Relaxed structures: Zr3TiSi4

In Zr3TiSi4, one Si atom in 16 (site 2 of 4) was replaced by Al or In. All runs used one cell of 32 atoms, in which the atoms and the lattice relaxed.

Al substituting for Si (site 2 of 4) in Zr3TiSi4 (Pm), 1 in 16, relaxed in r2SCAN (VASP):
32
Lattice="-6.8863 0 5.2326 6.939 0 5.3016 -0.0264 7.5222 -5.2671" pbc="T T T"
Si -0.243 6.576 -3.403
Zr 2.227 6.589 -1.954
Si 0.309 4.701 -1.915
Zr -1.202 2.821 -0.668
Si -3.191 4.702 -0.707
Zr -1.206 6.578 -0.668
Ti 1.188 0.888 0.648
Ti 1.188 4.754 0.648
Si -3.815 6.578 0.711
Si 3.098 6.585 0.745
Al 3.063 2.821 0.77
Si -0.181 2.821 1.855
Si -0.217 6.587 1.864
Zr -2.217 0.944 1.96
Zr -2.217 4.698 1.96
Zr 4.702 4.726 2.011
Zr -4.663 2.821 3.255
Zr 2.253 6.575 3.314
Si 0.327 0.934 3.356
Zr 2.233 2.821 3.379
Si 0.327 4.707 3.356
Si -3.175 0.939 4.557
Si 3.748 0.94 4.595
Zr -1.166 2.821 4.585
Si -3.175 4.702 4.557
Zr -1.179 6.585 4.599
Ti 1.251 0.947 5.929
Ti 1.251 4.694 5.929
Si 3.134 2.821 6.021
Si -0.207 2.821 7.123
Zr -2.185 0.916 7.244
Si 0.362 0.941 8.619

Al substituting for Si (site 2 of 4) in Zr3TiSi4 (Pm), 1 in 16, relaxed in PBEsol (VASP):
32
Lattice="-6.8294 0 5.1976 6.8849 0 5.2702 -0.0277 7.4839 -5.2339" pbc="T T T"
Si -0.24 6.542 -3.389
Si 0.306 4.677 -1.894
Zr 2.21 6.555 -1.936
Zr -1.196 2.806 -0.668
Si -3.164 4.678 -0.711
Zr -1.2 6.546 -0.667
Ti 1.177 0.881 0.643
Ti 1.177 4.732 0.643
Si -3.786 6.546 0.713
Si 3.071 6.551 0.749
Al 3.033 2.806 0.777
Si -0.178 2.806 1.834
Si -0.212 6.554 1.845
Zr -2.197 0.938 1.943
Zr -2.197 4.675 1.943
Zr 4.666 4.703 1.997
Zr -4.623 2.806 3.237
Si 0.326 0.929 3.344
Si 0.326 4.684 3.344
Zr 2.237 6.542 3.298
Zr 2.215 2.806 3.366
Si -3.146 0.936 4.52
Si -3.146 4.677 4.52
Si 3.721 0.935 4.559
Zr -1.159 2.806 4.551
Zr -1.172 6.551 4.567
Ti 1.244 0.942 5.892
Ti 1.244 4.671 5.892
Si 3.109 2.806 5.992
Si -0.201 2.806 7.07
Zr -2.163 0.91 7.194
Si 0.362 0.936 8.574

In substituting for Si (site 2 of 4) in Zr3TiSi4 (Pm), 1 in 16, relaxed in r2SCAN (VASP):
32
Lattice="-6.9199 0 5.2551 6.9676 0 5.3173 -0.0238 7.5551 -5.2862" pbc="T T T"
Si -0.243 6.602 -3.407
Zr 2.235 6.629 -1.966
Si 0.322 4.719 -1.925
Zr -1.203 2.833 -0.672
Si -3.2 4.721 -0.713
Zr -1.202 6.598 -0.665
Ti 1.14 0.834 0.634
Ti 1.14 4.832 0.634
Si -3.83 6.602 0.713
Si 3.114 6.619 0.744
In 3.029 2.833 0.822
Si -0.188 2.833 1.865
Si -0.219 6.62 1.879
Zr -2.218 0.949 1.957
Zr -2.218 4.718 1.957
Zr 4.755 4.781 2.032
Zr -4.682 2.833 3.237
Zr 2.259 6.593 3.32
Si 0.318 0.935 3.366
Si 0.318 4.732 3.366
Zr 2.202 2.833 3.474
Si -3.165 0.899 4.529
Si -3.165 4.767 4.529
Si 3.768 0.946 4.604
Zr -1.164 2.833 4.596
Zr -1.178 6.624 4.621
Ti 1.255 0.959 5.955
Si 3.161 2.833 6.048
Ti 1.255 4.708 5.955
Si -0.219 2.833 7.151
Zr -2.165 0.885 7.287
Si 0.369 0.947 8.647

In substituting for Si (site 2 of 4) in Zr3TiSi4 (Pm), 1 in 16, relaxed in PBEsol (VASP):
32
Lattice="-6.8602 0 5.2196 6.9103 0 5.2851 -0.0251 7.5146 -5.2523" pbc="T T T"
Si -0.239 6.566 -3.392
Si 0.318 4.694 -1.903
Zr 2.217 6.592 -1.948
Zr -1.197 2.818 -0.672
Si -3.172 4.696 -0.716
Zr -1.196 6.563 -0.664
Ti 1.135 0.831 0.631
Ti 1.135 4.805 0.631
Si -3.8 6.568 0.715
Si 3.085 6.582 0.748
In 3.003 2.818 0.822
Si -0.184 2.818 1.843
Zr -2.198 0.942 1.941
Zr -2.198 4.694 1.941
Si -0.214 6.585 1.861
Zr 4.713 4.754 2.016
Zr -4.64 2.818 3.223
Zr 2.242 6.558 3.304
Si 0.316 0.93 3.354
Si 0.316 4.706 3.354
Zr 2.186 2.818 3.454
Si -3.137 0.898 4.494
Si -3.137 4.738 4.494
Si 3.739 0.94 4.569
Zr -1.159 2.818 4.563
Zr -1.171 6.588 4.589
Ti 1.247 0.951 5.917
Ti 1.247 4.685 5.917
Si 3.133 2.818 6.017
Si -0.212 2.818 7.096
Zr -2.147 0.882 7.236
Si 0.369 0.942 8.602
